Relaxed structures: In6P2AsSb3

One point defect at a time was put into In6P2AsSb3: In vacancy (site 1 of 6); Sb vacancy (site 3 of 3); In interstitial. The perfect cell has 24 atoms. Its lattice was held, and the atoms relaxed.

A neutral In vacancy (site 1 of 6) in In6P2AsSb3 (Pmm2), 24-atom cell, relaxed in r2SCAN:
23
Lattice="-4.435 4.4351 0 -4.435 -4.4351 0 4.435 0 18.7373" pbc="T T T"
In -4.435 0 0.021
P -6.642 0 1.317
P -2.228 0 1.317
In -2.217 -2.218 2.622
In -2.217 2.218 2.622
Sb -4.435 -2.212 4.432
Sb -4.435 2.212 4.432
In -4.435 0 6.148
In 0 0 6.14
As -6.654 0 7.673
As -2.216 0 7.673
In -2.217 -2.218 9.176
In -2.217 2.218 9.176
Sb 0 -2.223 10.921
Sb 0 2.223 10.921
In -4.435 0 12.671
In 0 0 12.654
Sb -2.208 0 14.38
Sb 2.208 0 14.38
In -2.217 -2.218 16.198
In -2.217 2.218 16.198
P 0 -2.227 17.5
P 0 2.227 17.5

A neutral In vacancy (site 1 of 6) in In6P2AsSb3 (Pmm2), 24-atom cell, relaxed in PBEsol:
23
Lattice="-4.413 4.4136 0 -4.413 -4.4136 0 4.413 0 18.6471" pbc="T T T"
In -4.413 0 0.03
P -6.679 0 1.223
P -2.147 0 1.223
In -2.207 -2.207 2.543
In -2.207 2.207 2.543
Sb -4.413 -2.184 4.361
Sb -4.413 2.184 4.361
In -4.413 0 6.103
In 0 0 6.054
As -6.631 0 7.618
As -2.195 0 7.618
In -2.207 -2.207 9.127
In -2.207 2.207 9.127
Sb 0 -2.227 10.89
Sb 0 2.227 10.89
In 0 0 12.602
In -4.413 0 12.667
Sb -2.178 0 14.362
Sb 2.178 0 14.362
In -2.207 -2.207 16.187
In -2.207 2.207 16.187
P 0 -2.278 17.503
P 0 2.278 17.503

A neutral Sb vacancy (site 3 of 3) in In6P2AsSb3 (Pmm2), 24-atom cell, relaxed in r2SCAN:
23
Lattice="-4.435 4.4351 0 -4.435 -4.4351 0 4.435 0 18.7373" pbc="T T T"
P -2.396 0.003 1.324
P -6.814 0.003 1.371
In -2.338 -2.198 2.776
In -2.338 2.203 2.776
Sb -4.532 -2.236 4.528
Sb -4.532 2.241 4.528
In -4.423 0.003 6.235
In 0.028 0.003 6.309
As -6.577 0.003 7.821
As -2.215 0.003 7.802
In -2.143 -2.202 9.352
In -2.143 2.207 9.352
Sb 0.107 -1.888 11.148
Sb 0.107 1.893 11.148
In -3.897 0.002 12.106
In 0.802 0.003 13.504
Sb -2.07 0.003 14.217
In -2.525 -2.319 15.78
In -2.525 2.324 15.78
P -0.276 -2.241 17.229
P -0.276 2.246 17.229
In -0.222 0.002 18.642
In 4.285 0.003 18.68

A neutral Sb vacancy (site 3 of 3) in In6P2AsSb3 (Pmm2), 24-atom cell, relaxed in PBEsol:
23
Lattice="-4.413 4.4136 0 -4.413 -4.4136 0 4.413 0 18.6471" pbc="T T T"
P -2.384 0.002 1.307
P -6.776 0.002 1.353
In -2.328 -2.187 2.755
In -2.328 2.192 2.755
Sb -4.514 -2.231 4.507
Sb -4.514 2.236 4.507
In -4.411 0.002 6.206
In 0.027 0.002 6.298
As -6.546 0.002 7.808
As -2.217 0.002 7.774
In -2.163 -2.183 9.334
In -2.163 2.188 9.334
Sb 0.08 -1.827 11.133
Sb 0.08 1.832 11.133
In -3.907 0.002 12.015
In 0.888 0.002 13.496
Sb -2.011 0.002 14.081
In -2.503 -2.277 15.686
In -2.503 2.282 15.686
P -0.271 -2.23 17.126
P -0.271 2.235 17.126
In -0.214 0.002 18.535
In 4.266 0.002 18.576

A neutral In interstitial in In6P2AsSb3 (Pmm2), 24-atom cell, relaxed in r2SCAN:
25
Lattice="-4.435 4.4351 0 -4.435 -4.4351 0 4.435 0 18.7373" pbc="T T T"
In -4.435 -4.346 0.044
In -4.435 0.089 0.082
P -6.658 0.089 1.413
P -2.212 0.089 1.412
In -2.218 -2.129 2.763
In -2.218 2.306 2.763
Sb -4.435 -2.155 4.447
Sb -4.435 2.332 4.447
In -4.435 0.089 6.064
In 0.001 0.089 6.166
As -6.604 0.089 7.589
As -2.265 0.089 7.588
In -2.218 -2.128 9.06
In -2.218 2.306 9.06
Sb 0 -1.832 10.93
Sb 0 2.009 10.93
In -1.649 -4.346 11.474
In -2.786 0.089 11.474
In 0 0.089 13.369
Sb -2.638 0.089 14.412
Sb 2.638 0.089 14.412
In -2.217 -2.129 16.094
In -2.217 2.306 16.094
P 0 -2.104 17.463
P 0 2.281 17.463

A neutral In interstitial in In6P2AsSb3 (Pmm2), 24-atom cell, relaxed in PBEsol:
25
Lattice="-4.413 4.4136 0 -4.413 -4.4136 0 4.413 0 18.6471" pbc="T T T"
In -4.413 -4.325 0
In -4.413 0.088 0.077
P -6.634 0.088 1.384
P -2.192 0.088 1.384
In -2.206 -2.119 2.73
In -2.206 2.295 2.73
Sb -4.413 -2.145 4.412
Sb -4.413 2.321 4.412
In -4.413 0.088 6.027
In 0 0.088 6.131
As -6.573 0.088 7.553
As -2.254 0.088 7.553
In -2.207 -2.119 9.029
In -2.207 2.295 9.029
Sb 0 -1.742 10.912
Sb 0 1.919 10.912
In -1.633 -4.325 11.422
In -2.78 0.088 11.422
In 0 0.088 13.49
Sb -2.808 0.088 14.341
Sb 2.809 0.088 14.341
In -2.207 -2.119 15.986
In -2.207 2.295 15.986
P 0 -2.075 17.352
P 0 2.252 17.352
